Relaxed structures: GeSi6C

Biaxial strain was applied to GeSi6C in the (010) plane. Positive strain is tensile. Indices refer to the conventional cell of the ordered crystal (Pm). The atoms and the rest of the lattice relaxed, so that the only stress is the imposed one.

GeSi6C (Pm), relaxed in PBEsol (GPAW):
{"group": "Pm", "cell": {"a": 6.379, "b": 3.659, "c": 6.401, "beta": 109.27}, "sites": [["C", "1b", 0.7488, 0.5, 0.7515], ["Ge", "1a", 0.7528, 0, 0.2522], ["Si", "1a", 0.2501, 0, 0.7479], ["Si", "1a", 0.3701, 0, 0.1221], ["Si", "1a", 0.8544, 0, 0.6516], ["Si", "1b", 0.2453, 0.5, 0.2548], ["Si", "1b", 0.4172, 0.5, 0.6411], ["Si", "1b", 0.8612, 0.5, 0.0789]]}

GeSi6C (Pm), +1% biaxial strain in the (010) plane, relaxed in PBEsol (GPAW):
{"group": "Pm", "cell": {"a": 6.442, "b": 3.634, "c": 6.465, "beta": 109.27}, "sites": [["C", "1b", 0.7485, 0.5, 0.752], ["Ge", "1a", 0.7512, 0, 0.2522], ["Si", "1a", 0.2501, 0, 0.7491], ["Si", "1a", 0.3711, 0, 0.1213], ["Si", "1a", 0.8548, 0, 0.6511], ["Si", "1b", 0.2447, 0.5, 0.255], ["Si", "1b", 0.4173, 0.5, 0.6404], ["Si", "1b", 0.8623, 0.5, 0.0789]]}

GeSi6C (Pm), +2% biaxial strain in the (010) plane, relaxed in PBEsol (GPAW):
{"group": "Pm", "cell": {"a": 6.506, "b": 3.609, "c": 6.529, "beta": 109.27}, "sites": [["C", "1b", 0.7482, 0.5, 0.7524], ["Ge", "1a", 0.7498, 0, 0.2523], ["Si", "1a", 0.25, 0, 0.75], ["Si", "1a", 0.3719, 0, 0.1206], ["Si", "1a", 0.8551, 0, 0.651], ["Si", "1b", 0.2442, 0.5, 0.2553], ["Si", "1b", 0.4174, 0.5, 0.6397], ["Si", "1b", 0.8632, 0.5, 0.0786]]}

GeSi6C (Pm), +3% biaxial strain in the (010) plane, relaxed in PBEsol (GPAW):
{"group": "Pm", "cell": {"a": 6.57, "b": 3.586, "c": 6.593, "beta": 109.27}, "sites": [["C", "1b", 0.7481, 0.5, 0.7528], ["Ge", "1a", 0.7487, 0, 0.2525], ["Si", "1a", 0.2499, 0, 0.7509], ["Si", "1a", 0.3727, 0, 0.1197], ["Si", "1a", 0.8552, 0, 0.6511], ["Si", "1b", 0.2438, 0.5, 0.2555], ["Si", "1b", 0.4175, 0.5, 0.6391], ["Si", "1b", 0.8641, 0.5, 0.0784]]}

GeSi6C (Pm), +3% biaxial strain in the (010) plane, other dimensions held, relaxed in PBEsol (GPAW):
{"group": "Pm", "cell": {"a": 6.57, "b": 3.659, "c": 6.593, "beta": 109.27}, "sites": [["C", "1b", 0.7476, 0.5, 0.7532], ["Ge", "1a", 0.7491, 0, 0.2506], ["Si", "1a", 0.2516, 0, 0.7513], ["Si", "1a", 0.3717, 0, 0.1212], ["Si", "1a", 0.8555, 0, 0.6505], ["Si", "1b", 0.245, 0.5, 0.2541], ["Si", "1b", 0.4167, 0.5, 0.64], ["Si", "1b", 0.8628, 0.5, 0.0792]]}
